BaSr4Mg (Amm2)

This crystal was built from Ba5Ca (P-62m) by replacing 80% of the Ba by Sr in an ordered pattern, then replacing Ca by Mg.

Method
r2SCAN: meta-GGA DFT, gave the structure
HSE06: hybrid DFT, relaxed for itself
PBEsol: plane-wave DFT, relaxed for itself
PET-OMat-S: machine-learned potential, relaxed for itself

Computing times, on virtual CPUs of a shared AMD EPYC server
Method | k-points | One run
r2SCAN | 7×7×6 | 2.1 min on 1 CPU
PBEsol | 7×7×6 | 91 s on 1 CPU
r2SCAN+SOC | 7×7×6 | 2 min on 2 CPUs
HSE06 | 7×7×6 | 2.6 min on 8 CPUs
PET-OMat-S | n/a | under 1 s on 1 CPU
One run is the wall time to compute the 6-atom cell from scratch, at fixed geometry with those k-points, plus any analysis of its bands, orbitals and charges, which differs between methods.

Properties
Property | Method and value
Formation energy (eV/atom) | r2SCAN gives 0.065, HSE06 gives 0.063, PBEsol gives 0.045, PET-OMat-S gives 0.060
Volume per atom (Å³) | r2SCAN gives 50.96, HSE06 gives 52.12, PBEsol gives 47.04, PET-OMat-S gives 49.93

It has no band gap in r2SCAN. It has none in HSE06 either.

Stability
At 0 K, PET-OMat-S finds almost no stiffness against one strain. In r2SCAN it is unstable against its elements.

Structure
data_BaSr4Mg
_symmetry_space_group_name_H-M 'Amm2'
_symmetry_Int_Tables_number 38
_cell_length_a 6.72
_cell_length_b 12.522
_cell_length_c 7.267
_cell_angle_alpha 90
_cell_angle_beta 90
_cell_angle_gamma 90
loop_
_atom_site_label
_atom_site_fract_x
_atom_site_fract_y
_atom_site_fract_z
Mg1 0 0 0.9903
Sr1 0 0.3303 0.0112
Ba1 0.5 0 0.3106
Sr2 0.5 0.3415 0.3383